Relaxed structures: Nb2Tl5S4Br9

The amount of I in Nb2Tl5S4Br9 was varied, by putting it in place of one Br atom (site 1 of 3) in cells of 40 and 20 atoms. In each cell the atoms and the lattice relaxed.

Nb2Tl5S4Br9 (Immm), relaxed in HSE06:
{"group": "Immm", "cell": {"a": 7.384, "b": 10.332, "c": 16.213}, "sites": [["Br", "2b", 0, 0.5, 0.5], ["Br", "8l", 0, 0.2403, 0.133], ["Br", "8m", 0.2457, 0.5, 0.2106], ["Nb", "4j", 0, 0.5, 0.088], ["S", "8n", 0.2385, 0.4031, 0], ["Tl", "2a", 0, 0, 0], ["Tl", "8l", 0, 0.2847, 0.3318]]}

Nb2Tl5S4Br9 (Immm), relaxed in PBEsol:
{"group": "Immm", "cell": {"a": 7.11, "b": 10.021, "c": 15.832}, "sites": [["Br", "2b", 0, 0.5, 0.5], ["Br", "8l", 0, 0.2353, 0.1352], ["Br", "8m", 0.2498, 0, 0.2847], ["Nb", "4j", 0, 0.5, 0.0904], ["S", "8n", 0.2481, 0.3994, 0], ["Tl", "2a", 0, 0, 0], ["Tl", "8l", 0, 0.2832, 0.3353]]}

Nb2Tl5S4Br9 (Immm), relaxed in r2SCAN:
{"group": "Immm", "cell": {"a": 7.264, "b": 10.242, "c": 16.091}, "sites": [["Br", "2b", 0, 0.5, 0.5], ["Br", "8l", 0, 0.2364, 0.1343], ["Br", "8m", 0.2487, 0.5, 0.2137], ["Nb", "4j", 0, 0.5, 0.0894], ["S", "8n", 0.2448, 0.4018, 0], ["Tl", "2a", 0, 0, 0], ["Tl", "8l", 0, 0.2831, 0.3342]]}

I substituting for Br (site 1 of 3) in Nb2Tl5S4Br9 (Immm), 5.56% I, relaxed in HSE06:
{"group": "C2/m", "cell": {"a": 12.709, "b": 16.364, "c": 12.694, "beta": 108.5}, "sites": [["Br", "2a", 0, 0, 0], ["Br", "8j", 0.122, 0.209, 0.6226], ["Br", "8j", 0.1234, 0.2908, 0.1216], ["Br", "8j", 0.128, 0.3677, 0.8679], ["Br", "8j", 0.1304, 0.1317, 0.3701], ["I", "2d", 0, 0.5, 0.5], ["Nb", "4g", 0, 0.4127, 0], ["Nb", "4h", 0, 0.0872, 0.5], ["S", "4i", 0.0701, 0, 0.6673], ["S", "4i", 0.0714, 0.5, 0.1671], ["S", "4i", 0.1672, 0.5, 0.0687], ["S", "4i", 0.1672, 0, 0.5701], ["Tl", "4i", 0.2294, 0, 0.2297], ["Tl", "8j", 0.1088, 0.172, 0.8881], ["Tl", "8j", 0.1105, 0.3294, 0.3912]]}

I substituting for Br (site 1 of 3) in Nb2Tl5S4Br9 (Immm), 5.56% I, relaxed in PBEsol:
{"group": "C2/m", "cell": {"a": 12.287, "b": 15.955, "c": 12.292, "beta": 109.03}, "sites": [["Br", "2a", 0, 0, 0], ["Br", "8j", 0.1232, 0.214, 0.6256], ["Br", "8j", 0.1258, 0.2857, 0.1239], ["Br", "8j", 0.1306, 0.3651, 0.8659], ["Br", "8j", 0.1352, 0.1336, 0.3697], ["I", "2d", 0, 0.5, 0.5], ["Nb", "4g", 0, 0.4102, 0], ["Nb", "4h", 0, 0.0897, 0.5], ["S", "4i", 0.0717, 0, 0.6742], ["S", "4i", 0.0743, 0.5, 0.1738], ["S", "4i", 0.174, 0, 0.5749], ["S", "4i", 0.1741, 0.5, 0.072], ["Tl", "4i", 0.2343, 0, 0.2338], ["Tl", "8j", 0.1093, 0.1671, 0.8894], ["Tl", "8j", 0.1116, 0.332, 0.3893]]}

I substituting for Br (site 1 of 3) in Nb2Tl5S4Br9 (Immm), 5.56% I, relaxed in r2SCAN:
{"group": "C2/m", "cell": {"a": 12.563, "b": 16.222, "c": 12.558, "beta": 109.04}, "sites": [["Br", "2a", 0, 0, 0], ["Br", "8j", 0.1227, 0.2122, 0.6247], ["Br", "8j", 0.1253, 0.2874, 0.1229], ["Br", "8j", 0.1294, 0.3661, 0.8659], ["Br", "8j", 0.134, 0.1328, 0.3697], ["I", "2d", 0, 0.5, 0.5], ["Nb", "4g", 0, 0.4113, 0], ["Nb", "4h", 0, 0.0886, 0.5], ["S", "4i", 0.0715, 0, 0.6713], ["S", "4i", 0.0744, 0.5, 0.1709], ["S", "4i", 0.171, 0, 0.5741], ["S", "4i", 0.1712, 0.5, 0.071], ["Tl", "4i", 0.2336, 0, 0.2331], ["Tl", "8j", 0.1092, 0.1684, 0.8889], ["Tl", "8j", 0.1119, 0.331, 0.3893]]}

I substituting for Br (site 1 of 3) in Nb2Tl5S4Br9 (Immm), 11.1% I, relaxed in HSE06:
{"group": "C2/m", "cell": {"a": 12.726, "b": 16.462, "c": 7.431, "beta": 125.72}, "sites": [["Br", "8j", 0.0001, 0.2919, 0.7445], ["Br", "8j", 0.2405, 0.1315, 0.2407], ["I", "2c", 0, 0, 0.5], ["Nb", "4h", 0, 0.4132, 0.5], ["S", "4i", 0.0969, 0.5, 0.3599], ["S", "4i", 0.097, 0.5, 0.8338], ["Tl", "2a", 0, 0, 0], ["Tl", "8j", 0.2228, 0.1731, 0.7226]]}

I substituting for Br (site 1 of 3) in Nb2Tl5S4Br9 (Immm), 11.1% I, relaxed in PBEsol:
{"group": "C2/m", "cell": {"a": 12.321, "b": 16.035, "c": 7.144, "beta": 125.42}, "sites": [["Br", "8j", 0.0003, 0.2865, 0.7488], ["Br", "8j", 0.2356, 0.1336, 0.2364], ["I", "2c", 0, 0, 0.5], ["Nb", "4h", 0, 0.4107, 0.5], ["S", "4i", 0.1002, 0.5, 0.353], ["S", "4i", 0.1008, 0.5, 0.8474], ["Tl", "2a", 0, 0, 0], ["Tl", "8j", 0.224, 0.1695, 0.7241]]}

I substituting for Br (site 1 of 3) in Nb2Tl5S4Br9 (Immm), 11.1% I, relaxed in r2SCAN:
{"group": "C2/m", "cell": {"a": 12.597, "b": 16.31, "c": 7.305, "beta": 125.44}, "sites": [["Br", "8j", 0, 0.2883, 0.7471], ["Br", "8j", 0.2369, 0.1327, 0.237], ["I", "2c", 0, 0, 0.5], ["Nb", "4h", 0, 0.4118, 0.5], ["S", "4i", 0.098, 0.5, 0.3546], ["S", "4i", 0.0981, 0.5, 0.8414], ["Tl", "2a", 0, 0, 0], ["Tl", "8j", 0.2247, 0.1708, 0.7245]]}
